Computed properties of TiZrGe (Ima2)

TiZrGe was derived from TiNbGe (Ima2) by replacing Nb by Zr.

We optimised the atoms and lattice with plane-wave r2SCAN in our DFT code, keeping the symmetry. For comparison we relaxed it with PBEsol (our DFT code).

Computing times, on virtual CPUs of a shared AMD EPYC server
Method | k-points | One run
r2SCAN (our DFT code) | 9×9×9 | 1.8 min on 1 CPU
PBEsol (our DFT code) | 9×9×9 | 67 s on 1 CPU
r2SCAN+D3(BJ) (our DFT code) | 9×9×9 | 83 s on 1 CPU
MS0 (VASP) | 9×9×9 | not given
HSE06 (our DFT code) | 7×7×7 | 73 s on 4 CPUs
PBEsol+DMFT (w2dynamics) | 8×8×8 | not given
One run is the wall time to compute the 6-atom cell from scratch, at fixed geometry with those k-points, plus any analysis of its bands, orbitals and charges, which differs between methods. DMFT's k-points and times are for primitive cells, which can have fewer atoms, and one run covers its bands and all the iterations of its loop.

The plasma energy is the unscreened one, from the bands' slopes on the Fermi surface, which was sampled on a fine grid of its own, and not on the k-mesh. It is not the plasmon's energy, which is shifted by transitions between bands. Among metals that have been measured, Drude fits to optical data mostly come within 10% of such values for simple and noble metals. They are up to about 40% lower for transition metals and their compounds, and lower still for strongly correlated ones. The mean over directions is a root mean square. The resistivity is only the part that phonons cause in a perfect, ordered crystal, by the Boltzmann equation with harmonic phonons and no thermal expansion. In tests, half of 74 compounds measured 1.1 to 2 times r2SCAN's value, or 1.2 to 2.1 times PBEsol's, in part from their defects. A quarter measured more, carbides often several times as much, and a few about a third less than was computed. The mean over directions is the inverse of the mean conductivity, and is near a polycrystal's value.

The crystal is orthorhombic, Ima2 (No. 46), with a = 5.255 Å, b = 6.453 Å, c = 6.436 Å. Its sites are Ti 4b (1/4, 0.658, 0.499); Ge 4a (0, 0, 0.662); Zr 4b (1/4, 0.151, 0.308).

Property | r2SCAN | PBEsol
Formation energy (eV/atom) | −0.674 | −0.681
Volume per atom (Å³) | 18.19 | 17.70
Resistivity from phonons at 300 K (mean over directions), in μΩ cm | 29.6 | 27.9
Drude plasma energy (mean over directions), in eV | 3.23 | 3.22

It has no band gap in r2SCAN, and the states at the Fermi level are mainly Ti d and Zr d. It has none in HSE06 either. Dynamical mean-field theory (PBEsol+DMFT in w2dynamics; U = 3.7 eV and J = 0.57 eV on Ti d) describes the paramagnet at 600 K. Such results depend on U and J. The paramagnet is a Fermi liquid. It has a mass enhancement of 1.1 and no large unscreened d moment.

At 0 K, r2SCAN finds no imaginary vibration in a supercell of 48 atoms.